Relaxed structures: HfZrTi6Mn4

Hydrostatic pressure was applied to HfZrTi6Mn4. The atoms and the lattice relaxed at each pressure.

HfZrTi6Mn4 (I4/mmm), at 5 GPa, relaxed in r2SCAN:
{"group": "I4/mmm", "cell": {"a": 4.222, "c": 19.983}, "sites": [["Hf", "2a", 0, 0, 0], ["Mn", "4e", 0, 0, 0.1746], ["Mn", "4e", 0, 0, 0.3254], ["Ti", "4d", 0, 0.5, 0.25], ["Ti", "8g", 0, 0.5, 0.1086], ["Zr", "2b", 0, 0, 0.5]]}

HfZrTi6Mn4 (I4/mmm), at 5 GPa, relaxed in PBEsol:
{"group": "I4/mmm", "cell": {"a": 4.184, "c": 19.703}, "sites": [["Hf", "2a", 0, 0, 0], ["Mn", "4e", 0, 0, 0.1743], ["Mn", "4e", 0, 0, 0.3255], ["Ti", "4d", 0, 0.5, 0.25], ["Ti", "8g", 0, 0.5, 0.1069], ["Zr", "2b", 0, 0, 0.5]]}

HfZrTi6Mn4 (I4/mmm), at 5 GPa, relaxed in HSE06:
{"group": "I4/mmm", "cell": {"a": 4.212, "c": 20.153}, "sites": [["Hf", "2a", 0, 0, 0], ["Mn", "4e", 0, 0, 0.175], ["Mn", "4e", 0, 0, 0.325], ["Ti", "4d", 0, 0.5, 0.25], ["Ti", "8g", 0, 0.5, 0.1109], ["Zr", "2b", 0, 0, 0.5]]}

HfZrTi6Mn4 (I4/mmm), at 10 GPa, relaxed in r2SCAN:
{"group": "I4/mmm", "cell": {"a": 4.187, "c": 19.716}, "sites": [["Hf", "2a", 0, 0, 0], ["Mn", "4e", 0, 0, 0.1743], ["Mn", "4e", 0, 0, 0.3256], ["Ti", "4d", 0, 0.5, 0.25], ["Ti", "8g", 0, 0.5, 0.1076], ["Zr", "2b", 0, 0, 0.5]]}

HfZrTi6Mn4 (I4/mmm), at 10 GPa, relaxed in PBEsol:
{"group": "I4/mmm", "cell": {"a": 4.152, "c": 19.442}, "sites": [["Hf", "2a", 0, 0, 0], ["Mn", "4e", 0, 0, 0.1739], ["Mn", "4e", 0, 0, 0.3259], ["Ti", "4d", 0, 0.5, 0.25], ["Ti", "8g", 0, 0.5, 0.1059], ["Zr", "2b", 0, 0, 0.5]]}

HfZrTi6Mn4 (I4/mmm), at 10 GPa, relaxed in HSE06:
{"group": "I4/mmm", "cell": {"a": 4.178, "c": 19.869}, "sites": [["Hf", "2a", 0, 0, 0], ["Mn", "4e", 0, 0, 0.1747], ["Mn", "4e", 0, 0, 0.3253], ["Ti", "4d", 0, 0.5, 0.25], ["Ti", "8g", 0, 0.5, 0.1098], ["Zr", "2b", 0, 0, 0.5]]}

HfZrTi6Mn4 (I4/mmm), at 15 GPa, relaxed in r2SCAN:
{"group": "I4/mmm", "cell": {"a": 4.156, "c": 19.478}, "sites": [["Hf", "2a", 0, 0, 0], ["Mn", "4e", 0, 0, 0.1739], ["Mn", "4e", 0, 0, 0.3259], ["Ti", "4d", 0, 0.5, 0.25], ["Ti", "8g", 0, 0.5, 0.1067], ["Zr", "2b", 0, 0, 0.5]]}

HfZrTi6Mn4 (I4/mmm), at 15 GPa, relaxed in PBEsol:
{"group": "I4/mmm", "cell": {"a": 4.122, "c": 19.211}, "sites": [["Hf", "2a", 0, 0, 0], ["Mn", "4e", 0, 0, 0.1736], ["Mn", "4e", 0, 0, 0.3262], ["Ti", "4d", 0, 0.5, 0.25], ["Ti", "8g", 0, 0.5, 0.1051], ["Zr", "2b", 0, 0, 0.5]]}

HfZrTi6Mn4 (I4/mmm), at 15 GPa, relaxed in HSE06:
{"group": "I4/mmm", "cell": {"a": 4.147, "c": 19.625}, "sites": [["Hf", "2a", 0, 0, 0], ["Mn", "4e", 0, 0, 0.1744], ["Mn", "4e", 0, 0, 0.3256], ["Ti", "4d", 0, 0.5, 0.25], ["Ti", "8g", 0, 0.5, 0.1089], ["Zr", "2b", 0, 0, 0.5]]}

HfZrTi6Mn4 (I4/mmm), at 20 GPa, relaxed in r2SCAN:
{"group": "I4/mmm", "cell": {"a": 4.127, "c": 19.268}, "sites": [["Hf", "2a", 0, 0, 0], ["Mn", "4e", 0, 0, 0.1736], ["Mn", "4e", 0, 0, 0.3262], ["Ti", "4d", 0, 0.5, 0.25], ["Ti", "8g", 0, 0.5, 0.1059], ["Zr", "2b", 0, 0, 0.5]]}

HfZrTi6Mn4 (I4/mmm), at 20 GPa, relaxed in PBEsol:
{"group": "I4/mmm", "cell": {"a": 4.095, "c": 19.002}, "sites": [["Hf", "2a", 0, 0, 0], ["Mn", "4e", 0, 0, 0.1733], ["Mn", "4e", 0, 0, 0.3264], ["Ti", "4d", 0, 0.5, 0.25], ["Ti", "8g", 0, 0.5, 0.1043], ["Zr", "2b", 0, 0, 0.5]]}

HfZrTi6Mn4 (I4/mmm), at 20 GPa, relaxed in HSE06:
{"group": "I4/mmm", "cell": {"a": 4.119, "c": 19.419}, "sites": [["Hf", "2a", 0, 0, 0], ["Mn", "4e", 0, 0, 0.1742], ["Mn", "4e", 0, 0, 0.3258], ["Ti", "4d", 0, 0.5, 0.25], ["Ti", "8g", 0, 0.5, 0.1082], ["Zr", "2b", 0, 0, 0.5]]}
